Relaxed structures: W2V2S5Te3

Biaxial strain was applied to W2V2S5Te3 in the (100) plane. Positive strain is tensile. Indices refer to the conventional cell of the ordered crystal (Cm). The atoms and the rest of the lattice relaxed, so that the only stress is the imposed one.

W2V2S5Te3 (Cm), relaxed in r2SCAN+rVV10:
{"group": "Cm", "cell": {"a": 25.967, "b": 3.32, "c": 5.747, "beta": 97.74}, "sites": [["S", "2a", 0.0589, 0, 0.8579], ["S", "2a", 0.0663, 0.5, 0.3719], ["S", "2a", 0.1748, 0, 0.9259], ["S", "2a", 0.3205, 0, 0.5567], ["S", "2a", 0.438, 0, 0.6288], ["Te", "2a", 0.1907, 0.5, 0.4434], ["Te", "2a", 0.3091, 0.5, 0.0671], ["Te", "2a", 0.4486, 0.5, 0.153], ["V", "2a", 0.1176, 0, 0.5712], ["V", "2a", 0.3791, 0.5, 0.4634], ["W", "2a", 0.1172, 0.5, 0.0536], ["W", "2a", 0.3791, 0, 0.9072]]}

W2V2S5Te3 (Cm), -2.4% biaxial strain in the (100) plane, relaxed in r2SCAN+D3(BJ):
{"group": "Cm", "cell": {"a": 26.181, "b": 3.236, "c": 5.599, "beta": 97.61}, "sites": [["S", "2a", 0.0589, 0, 0.8548], ["S", "2a", 0.0654, 0.5, 0.3724], ["S", "2a", 0.1751, 0, 0.9256], ["S", "2a", 0.3206, 0, 0.5566], ["S", "2a", 0.4376, 0, 0.6294], ["Te", "2a", 0.192, 0.5, 0.4443], ["Te", "2a", 0.3074, 0.5, 0.066], ["Te", "2a", 0.45, 0.5, 0.1552], ["V", "2a", 0.1178, 0, 0.5685], ["V", "2a", 0.379, 0.5, 0.4589], ["W", "2a", 0.1174, 0.5, 0.0558], ["W", "2a", 0.379, 0, 0.9126]]}

W2V2S5Te3 (Cm), -2.4% biaxial strain in the (100) plane, relaxed in PBE+D3(BJ):
{"group": "Cm", "cell": {"a": 25.545, "b": 3.21, "c": 5.546, "beta": 97.37}, "sites": [["S", "2a", 0.0624, 0.5, 0.3697], ["S", "2a", 0.1801, 0.5, 0.439], ["S", "2a", 0.3228, 0.5, 0.0762], ["S", "2a", 0.4367, 0, 0.6264], ["S", "2a", 0.4429, 0.5, 0.1477], ["Te", "2a", 0.0456, 0, 0.8424], ["Te", "2a", 0.1981, 0, 0.9344], ["Te", "2a", 0.3042, 0, 0.5568], ["V", "2a", 0.1215, 0, 0.559], ["V", "2a", 0.382, 0.5, 0.4333], ["W", "2a", 0.1212, 0.5, 0.0714], ["W", "2a", 0.3825, 0, 0.9437]]}

W2V2S5Te3 (Cm), -1.2% biaxial strain in the (100) plane, relaxed in r2SCAN+D3(BJ):
{"group": "Cm", "cell": {"a": 25.973, "b": 3.276, "c": 5.666, "beta": 97.74}, "sites": [["S", "2a", 0.0587, 0, 0.8562], ["S", "2a", 0.0657, 0.5, 0.3721], ["S", "2a", 0.1752, 0, 0.9263], ["S", "2a", 0.3203, 0, 0.5558], ["S", "2a", 0.438, 0, 0.629], ["Te", "2a", 0.1915, 0.5, 0.4447], ["Te", "2a", 0.3081, 0.5, 0.0661], ["Te", "2a", 0.4494, 0.5, 0.1543], ["V", "2a", 0.1178, 0, 0.5701], ["V", "2a", 0.379, 0.5, 0.4611], ["W", "2a", 0.1172, 0.5, 0.0548], ["W", "2a", 0.379, 0, 0.9094]]}

W2V2S5Te3 (Cm), -1.2% biaxial strain in the (100) plane, relaxed in PBE+D3(BJ):
{"group": "Cm", "cell": {"a": 25.258, "b": 3.25, "c": 5.613, "beta": 97.58}, "sites": [["S", "2a", 0.0607, 0.5, 0.3707], ["S", "2a", 0.1811, 0.5, 0.4427], ["S", "2a", 0.3227, 0.5, 0.0745], ["S", "2a", 0.4366, 0, 0.6269], ["S", "2a", 0.4435, 0.5, 0.1459], ["Te", "2a", 0.0468, 0, 0.8443], ["Te", "2a", 0.1963, 0, 0.9344], ["Te", "2a", 0.3052, 0, 0.5555], ["V", "2a", 0.1211, 0, 0.5474], ["V", "2a", 0.3822, 0.5, 0.4305], ["W", "2a", 0.121, 0.5, 0.0823], ["W", "2a", 0.3828, 0, 0.9449]]}

W2V2S5Te3 (Cm), +1.2% biaxial strain in the (100) plane, relaxed in r2SCAN+D3(BJ):
{"group": "Cm", "cell": {"a": 25.626, "b": 3.355, "c": 5.801, "beta": 97.77}, "sites": [["S", "2a", 0.0614, 0.5, 0.3709], ["S", "2a", 0.1799, 0.5, 0.4424], ["S", "2a", 0.325, 0.5, 0.0749], ["S", "2a", 0.4338, 0, 0.6286], ["S", "2a", 0.4416, 0.5, 0.1415], ["Te", "2a", 0.0512, 0, 0.8472], ["Te", "2a", 0.1909, 0, 0.9317], ["Te", "2a", 0.3092, 0, 0.5577], ["V", "2a", 0.1208, 0, 0.5344], ["V", "2a", 0.3826, 0.5, 0.4288], ["W", "2a", 0.1208, 0.5, 0.094], ["W", "2a", 0.383, 0, 0.9477]]}

W2V2S5Te3 (Cm), +1.2% biaxial strain in the (100) plane, relaxed in PBE+D3(BJ):
{"group": "Cm", "cell": {"a": 24.827, "b": 3.329, "c": 5.746, "beta": 97.67}, "sites": [["S", "2a", 0.0591, 0.5, 0.3707], ["S", "2a", 0.1821, 0.5, 0.443], ["S", "2a", 0.3224, 0.5, 0.0754], ["S", "2a", 0.4362, 0, 0.6286], ["S", "2a", 0.444, 0.5, 0.1436], ["Te", "2a", 0.0482, 0, 0.8455], ["Te", "2a", 0.1944, 0, 0.9312], ["Te", "2a", 0.3063, 0, 0.5571], ["V", "2a", 0.1209, 0, 0.5366], ["V", "2a", 0.3826, 0.5, 0.4286], ["W", "2a", 0.1209, 0.5, 0.0913], ["W", "2a", 0.383, 0, 0.9484]]}

W2V2S5Te3 (Cm), +2.4% biaxial strain in the (100) plane, relaxed in r2SCAN+D3(BJ):
{"group": "Cm", "cell": {"a": 25.476, "b": 3.395, "c": 5.868, "beta": 97.9}, "sites": [["S", "2a", 0.0611, 0.5, 0.371], ["S", "2a", 0.1799, 0.5, 0.4427], ["S", "2a", 0.3251, 0.5, 0.0744], ["S", "2a", 0.4335, 0, 0.6286], ["S", "2a", 0.4416, 0.5, 0.1401], ["Te", "2a", 0.0515, 0, 0.8482], ["Te", "2a", 0.1904, 0, 0.932], ["Te", "2a", 0.3094, 0, 0.5576], ["V", "2a", 0.1208, 0, 0.5333], ["V", "2a", 0.3828, 0.5, 0.428], ["W", "2a", 0.1207, 0.5, 0.0961], ["W", "2a", 0.383, 0, 0.948]]}

W2V2S5Te3 (Cm), +2.4% biaxial strain in the (100) plane, relaxed in PBE+D3(BJ):
{"group": "Cm", "cell": {"a": 24.652, "b": 3.368, "c": 5.813, "beta": 97.62}, "sites": [["S", "2a", 0.056, 0, 0.8576], ["S", "2a", 0.064, 0.5, 0.3708], ["S", "2a", 0.1776, 0, 0.9234], ["S", "2a", 0.3177, 0, 0.5584], ["S", "2a", 0.4412, 0, 0.6293], ["Te", "2a", 0.1934, 0.5, 0.4412], ["Te", "2a", 0.3062, 0.5, 0.0705], ["Te", "2a", 0.4514, 0.5, 0.1538], ["V", "2a", 0.1172, 0, 0.5715], ["V", "2a", 0.3791, 0.5, 0.4661], ["W", "2a", 0.117, 0.5, 0.0501], ["W", "2a", 0.3792, 0, 0.9072]]}

W2V2S5Te3 (Cm), +2.4% biaxial strain in the (100) plane, relaxed in r2SCAN+rVV10:
{"group": "Cm", "cell": {"a": 25.619, "b": 3.401, "c": 5.88, "beta": 97.86}, "sites": [["S", "2a", 0.0614, 0.5, 0.3704], ["S", "2a", 0.1797, 0.5, 0.4416], ["S", "2a", 0.3253, 0.5, 0.0751], ["S", "2a", 0.4333, 0, 0.6292], ["S", "2a", 0.4413, 0.5, 0.1404], ["Te", "2a", 0.0519, 0, 0.848], ["Te", "2a", 0.1901, 0, 0.9314], ["Te", "2a", 0.3098, 0, 0.5586], ["V", "2a", 0.1208, 0, 0.5326], ["V", "2a", 0.3828, 0.5, 0.4285], ["W", "2a", 0.1207, 0.5, 0.0955], ["W", "2a", 0.383, 0, 0.9487]]}

W2V2S5Te3 (Cm), +2.4% biaxial strain in the (100) plane, other dimensions held, relaxed in r2SCAN+D3(BJ):
{"group": "Cm", "cell": {"a": 25.759, "b": 3.395, "c": 5.876, "beta": 97.88}, "sites": [["S", "2a", 0.0618, 0.5, 0.3705], ["S", "2a", 0.1793, 0.5, 0.4417], ["S", "2a", 0.3257, 0.5, 0.0751], ["S", "2a", 0.433, 0, 0.6292], ["S", "2a", 0.441, 0.5, 0.1404], ["Te", "2a", 0.0521, 0, 0.8478], ["Te", "2a", 0.1897, 0, 0.9314], ["Te", "2a", 0.3102, 0, 0.5585], ["V", "2a", 0.1207, 0, 0.5327], ["V", "2a", 0.3828, 0.5, 0.4287], ["W", "2a", 0.1207, 0.5, 0.0955], ["W", "2a", 0.383, 0, 0.9485]]}

W2V2S5Te3 (Cm), +2.4% biaxial strain in the (100) plane, other dimensions held, relaxed in PBE+D3(BJ):
{"group": "Cm", "cell": {"a": 25.017, "b": 3.368, "c": 5.821, "beta": 97.83}, "sites": [["S", "2a", 0.0567, 0, 0.8584], ["S", "2a", 0.0647, 0.5, 0.3715], ["S", "2a", 0.1767, 0, 0.9257], ["S", "2a", 0.3186, 0, 0.5562], ["S", "2a", 0.4403, 0, 0.6287], ["Te", "2a", 0.1926, 0.5, 0.4434], ["Te", "2a", 0.3071, 0.5, 0.0681], ["Te", "2a", 0.4507, 0.5, 0.1531], ["V", "2a", 0.1172, 0, 0.5727], ["V", "2a", 0.3792, 0.5, 0.4644], ["W", "2a", 0.1169, 0.5, 0.0519], ["W", "2a", 0.3792, 0, 0.9058]]}
